Relaxed structures: BaSrTi2O6

Shear strain was applied to BaSrTi2O6 between [100] and [010]. The strain is the decrease of the right angle between them, in hundredths of a radian. Indices refer to the conventional cell of the ordered crystal (Cm). On the cubic axes of the simpler crystal in which Sr and Ba aren't told apart, [010] is of the type <110> and [100] is of the type <110>. Only the atoms relaxed in the strained cells.

BaSrTi2O6 (Cm), +1.8% shear strain between [100] and [010], relaxed in PBE (VASP):
10
Lattice="2.8146 -2.804 0 2.8656 2.8552 0 -0.0488 -0.0004 8.0342" pbc="T T T"
Ba 2.863 2.843 0.008
O 1.492 -1.368 2.037
O 1.511 1.439 2.013
Ti 2.766 -0.005 2.114
O 2.914 0.045 3.959
Sr 5.609 0.02 4.044
O 1.461 -1.368 5.9
O 1.479 1.433 5.899
Ti 2.73 -0.005 6.033
O 2.848 0.028 7.933

BaSrTi2O6 (Cm), +3.6% shear strain between [100] and [010], relaxed in PBE (VASP):
10
Lattice="2.7892 -2.7785 0 2.891 2.8807 0 -0.0488 -0.0009 8.0342" pbc="T T T"
Ba 2.891 2.854 0.007
O 1.479 -1.333 2.048
O 1.514 1.479 2.001
Ti 2.78 -0.016 2.113
O 2.904 0.095 3.959
Sr 2.822 2.816 4.043
O 1.45 -1.336 5.9
O 1.484 1.471 5.899
Ti 2.745 -0.019 6.033
O 2.84 0.059 7.934

BaSrTi2O6 (Cm), +5.4% shear strain between [100] and [010], relaxed in PBE (VASP):
10
Lattice="2.7637 -2.7529 0 2.9165 2.9063 0 -0.0488 -0.0013 8.0342" pbc="T T T"
Ba 2.912 2.872 0.006
O 1.533 1.505 1.992
O 1.474 -1.31 2.059
Ti 2.775 -0.005 2.112
O 2.905 0.128 3.96
Sr 2.837 2.825 4.041
O 1.444 -1.313 5.901
O 1.503 1.498 5.9
Ti 2.742 -0.009 6.032
O 2.835 0.083 7.936
